Ag4Cu4ZnCd3 (Pmm2)

This crystal was built from AgCuHg (Imma; itself made from MgCu2 by substitution) by replacing Hg by Cd, then replacing 25% of the Cd by Zn in an ordered pattern.

Structure relaxed by PBEsol in the program GPAW. Relaxed separately: the machine-learned potential PET-OMAD-S.

Computing times, on virtual CPUs of a shared server
Method | k-points | One run
PBEsol (GPAW) | 7×6×5 | 2.6 min on 8 CPUs
PET-OMAD-S | n/a | under 1 s on 1 CPU
One run is the wall time to compute the 12-atom cell from scratch, at fixed geometry with those k-points, plus any analysis of its bands, orbitals and charges, which differs between methods.

A machine-learned potential finds that this structure, once disturbed, distorts and gains at least 24 meV per atom. The density of states is a broadened average over interpolated bands, and can be 20% or more from the value at the Fermi level itself. The k-mesh alone can make changes of about 3% in the density of states, so its trend here is hardly resolved.

data_Ag4Cu4ZnCd3
_symmetry_space_group_name_H-M 'Pmm2'
_symmetry_Int_Tables_number 25
_cell_length_a 4.937
_cell_length_b 5.488
_cell_length_c 7.136
_cell_angle_alpha 90
_cell_angle_beta 90
_cell_angle_gamma 90
loop_
_atom_site_label
_atom_site_fract_x
_atom_site_fract_y
_atom_site_fract_z
Cu1 0.2498 0 0.9979
Cu2 0.2484 0.5 0.4965
Ag1 0 0.2517 0.7507
Ag2 0.5 0.2522 0.2452
Zn1 0 0.5 0.1537
Cd1 0.5 0 0.6291
Cd2 0 0 0.3627
Cd3 0.5 0.5 0.8739

Formation energy (eV/atom): PBEsol gives 0.082, PET-OMAD-S gives 0.078
Volume per atom (Å³): PBEsol gives 16.11, PET-OMAD-S gives 16.05
Density of states within 0.4 eV of E_F (states/eV per atom): PBEsol gives 0.34

It has no band gap in PBEsol.

At 0 K, PET-OMAD-S finds it unstable, with imaginary vibration at the zone centre (down to 49i cm⁻¹). In PBEsol it is unstable against its elements.